Relaxed structures: SiC

Biaxial strain was applied to SiC in the (11-20) plane. Positive strain is tensile. The atoms and the rest of the lattice relaxed, so that the only stress is the imposed one.

SiC (P63mc), -0.8% biaxial strain in the (11-20) plane, relaxed in HSE06 (VASP):
{"group": "Cmc2_1", "cell": {"a": 3.081, "b": 5.279, "c": 19.929}, "sites": [["C", "4a", 0, 0, 0.4061], ["C", "4a", 0, 0.3298, 0.1558], ["C", "4a", 0, 0.3351, 0.7812], ["C", "4a", 0, 0.3351, 0.531], ["Si", "4a", 0, 0.0008, 0.5], ["Si", "4a", 0, 0.3306, 0.2499], ["Si", "4a", 0, 0.3343, 0.8751], ["Si", "4a", 0, 0.3359, 0.6249]]}

SiC (P63mc), -0.8% biaxial strain in the (11-20) plane, relaxed in PBEsol (GPAW):
{"group": "Cmc2_1", "cell": {"a": 3.094, "b": 5.3, "c": 20.012}, "sites": [["C", "4a", 0, 0, 0.4061], ["C", "4a", 0, 0.3295, 0.1558], ["C", "4a", 0, 0.3352, 0.7812], ["C", "4a", 0, 0.3352, 0.531], ["Si", "4a", 0, 0.0008, 0.5], ["Si", "4a", 0, 0.3304, 0.25], ["Si", "4a", 0, 0.3344, 0.8751], ["Si", "4a", 0, 0.336, 0.6249]]}

SiC (P63mc), -0.8% biaxial strain in the (11-20) plane, relaxed in r2SCAN (VASP):
{"group": "Cmc2_1", "cell": {"a": 3.086, "b": 5.289, "c": 19.971}, "sites": [["C", "4a", 0, 0, 0.4061], ["C", "4a", 0, 0.3299, 0.1558], ["C", "4a", 0, 0.335, 0.7812], ["C", "4a", 0, 0.3351, 0.531], ["Si", "4a", 0, 0.0008, 0.5], ["Si", "4a", 0, 0.3307, 0.2499], ["Si", "4a", 0, 0.3342, 0.8751], ["Si", "4a", 0, 0.3358, 0.6249]]}

SiC (P63mc), -0.8% biaxial strain in the (11-20) plane, relaxed in LDA (SIESTA):
{"group": "Cmc2_1", "cell": {"a": 3.079, "b": 5.275, "c": 19.915}, "sites": [["C", "4a", 0, 0, 0.4061], ["C", "4a", 0, 0.3296, 0.1558], ["C", "4a", 0, 0.3351, 0.7812], ["C", "4a", 0, 0.3352, 0.531], ["Si", "4a", 0, 0.0008, 0.5], ["Si", "4a", 0, 0.3305, 0.25], ["Si", "4a", 0, 0.3344, 0.8751], ["Si", "4a", 0, 0.3359, 0.6249]]}

SiC (P63mc), -1.6% biaxial strain in the (11-20) plane, relaxed in HSE06 (VASP):
{"group": "Cmc2_1", "cell": {"a": 3.09, "b": 5.236, "c": 19.768}, "sites": [["C", "4a", 0, 0, 0.406], ["C", "4a", 0, 0.3256, 0.1557], ["C", "4a", 0, 0.3371, 0.5309], ["C", "4a", 0, 0.3371, 0.7811], ["Si", "4a", 0, 0.0017, 0.5001], ["Si", "4a", 0, 0.3274, 0.25], ["Si", "4a", 0, 0.3354, 0.8752], ["Si", "4a", 0, 0.3388, 0.625]]}

SiC (P63mc), -1.6% biaxial strain in the (11-20) plane, relaxed in PBEsol (GPAW):
{"group": "Cmc2_1", "cell": {"a": 3.105, "b": 5.257, "c": 19.851}, "sites": [["C", "4a", 0, 0, 0.406], ["C", "4a", 0, 0.3252, 0.1557], ["C", "4a", 0, 0.3374, 0.5309], ["C", "4a", 0, 0.3374, 0.7811], ["Si", "4a", 0, 0.0017, 0.5001], ["Si", "4a", 0, 0.327, 0.25], ["Si", "4a", 0, 0.3356, 0.8752], ["Si", "4a", 0, 0.3391, 0.625]]}

SiC (P63mc), -1.6% biaxial strain in the (11-20) plane, relaxed in r2SCAN (VASP):
{"group": "Cmc2_1", "cell": {"a": 3.095, "b": 5.246, "c": 19.81}, "sites": [["C", "4a", 0, 0, 0.406], ["C", "4a", 0, 0.3258, 0.1557], ["C", "4a", 0, 0.337, 0.5309], ["C", "4a", 0, 0.337, 0.7811], ["Si", "4a", 0, 0.0017, 0.5001], ["Si", "4a", 0, 0.3276, 0.25], ["Si", "4a", 0, 0.3353, 0.8752], ["Si", "4a", 0, 0.3387, 0.625]]}

SiC (P63mc), -1.6% biaxial strain in the (11-20) plane, relaxed in LDA (SIESTA):
{"group": "Cmc2_1", "cell": {"a": 3.089, "b": 5.233, "c": 19.754}, "sites": [["C", "4a", 0, 0.0001, 0.406], ["C", "4a", 0, 0.3254, 0.1557], ["C", "4a", 0, 0.3372, 0.7811], ["C", "4a", 0, 0.3373, 0.5309], ["Si", "4a", 0, 0.0017, 0.5001], ["Si", "4a", 0, 0.3272, 0.25], ["Si", "4a", 0, 0.3355, 0.8752], ["Si", "4a", 0, 0.3389, 0.625]]}

SiC (P63mc), -2.4% biaxial strain in the (11-20) plane, relaxed in HSE06 (VASP):
{"group": "Cmc2_1", "cell": {"a": 3.101, "b": 5.193, "c": 19.608}, "sites": [["C", "4a", 0, 0, 0.9059], ["C", "4a", 0, 0.3208, 0.1556], ["C", "4a", 0, 0.3394, 0.5308], ["C", "4a", 0, 0.3396, 0.781], ["Si", "4a", 0, 0.0027, 0.5002], ["Si", "4a", 0, 0.3237, 0.2501], ["Si", "4a", 0, 0.3367, 0.8753], ["Si", "4a", 0, 0.3423, 0.6251]]}

SiC (P63mc), -2.4% biaxial strain in the (11-20) plane, relaxed in r2SCAN (VASP):
{"group": "Cmc2_1", "cell": {"a": 3.105, "b": 5.203, "c": 19.649}, "sites": [["C", "4a", 0, 0, 0.9059], ["C", "4a", 0, 0.3212, 0.1556], ["C", "4a", 0, 0.3393, 0.5309], ["C", "4a", 0, 0.3394, 0.7811], ["Si", "4a", 0, 0.0027, 0.5001], ["Si", "4a", 0, 0.324, 0.2501], ["Si", "4a", 0, 0.3366, 0.8753], ["Si", "4a", 0, 0.3421, 0.6251]]}

SiC (P63mc), -2.4% biaxial strain in the (11-20) plane, relaxed in LDA (SIESTA):
{"group": "Cmc2_1", "cell": {"a": 3.1, "b": 5.19, "c": 19.594}, "sites": [["C", "4a", 0, 0.0001, 0.4059], ["C", "4a", 0, 0.3204, 0.1556], ["C", "4a", 0, 0.3397, 0.781], ["C", "4a", 0, 0.3397, 0.5308], ["Si", "4a", 0, 0.0027, 0.5002], ["Si", "4a", 0, 0.3234, 0.2501], ["Si", "4a", 0, 0.3369, 0.8753], ["Si", "4a", 0, 0.3425, 0.6251]]}

SiC (P63mc), -2.4% biaxial strain in the (11-20) plane, other dimensions held, relaxed in HSE06 (VASP):
{"group": "Cmc2_1", "cell": {"a": 3.072, "b": 5.193, "c": 19.608}, "sites": [["C", "4a", 0, 0, 0.406], ["C", "4a", 0, 0.3243, 0.1557], ["C", "4a", 0, 0.3377, 0.5309], ["C", "4a", 0, 0.3378, 0.7811], ["Si", "4a", 0, 0.0019, 0.5001], ["Si", "4a", 0, 0.3264, 0.25], ["Si", "4a", 0, 0.3358, 0.8752], ["Si", "4a", 0, 0.3397, 0.625]]}

SiC (P63mc), -2.4% biaxial strain in the (11-20) plane, other dimensions held, relaxed in PBEsol (GPAW):
{"group": "Cmc2_1", "cell": {"a": 3.085, "b": 5.215, "c": 19.689}, "sites": [["C", "4a", 0, 0, 0.4059], ["C", "4a", 0, 0.324, 0.1557], ["C", "4a", 0, 0.3379, 0.5309], ["C", "4a", 0, 0.338, 0.7811], ["Si", "4a", 0, 0.002, 0.5001], ["Si", "4a", 0, 0.3261, 0.2501], ["Si", "4a", 0, 0.3359, 0.8752], ["Si", "4a", 0, 0.3399, 0.625]]}

SiC (P63mc), -2.4% biaxial strain in the (11-20) plane, other dimensions held, relaxed in r2SCAN (VASP):
{"group": "Cmc2_1", "cell": {"a": 3.078, "b": 5.203, "c": 19.649}, "sites": [["C", "4a", 0, 0, 0.406], ["C", "4a", 0, 0.3245, 0.1557], ["C", "4a", 0, 0.3377, 0.5309], ["C", "4a", 0, 0.3378, 0.7811], ["Si", "4a", 0, 0.0019, 0.5001], ["Si", "4a", 0, 0.3265, 0.25], ["Si", "4a", 0, 0.3357, 0.8752], ["Si", "4a", 0, 0.3397, 0.625]]}

SiC (P63mc), -2.4% biaxial strain in the (11-20) plane, other dimensions held, relaxed in LDA (SIESTA):
{"group": "Cmc2_1", "cell": {"a": 3.07, "b": 5.19, "c": 19.594}, "sites": [["C", "4a", 0, 0.0001, 0.406], ["C", "4a", 0, 0.3242, 0.1557], ["C", "4a", 0, 0.3378, 0.7811], ["C", "4a", 0, 0.3379, 0.5309], ["Si", "4a", 0, 0.0019, 0.5001], ["Si", "4a", 0, 0.3262, 0.2501], ["Si", "4a", 0, 0.3359, 0.8752], ["Si", "4a", 0, 0.3398, 0.625]]}
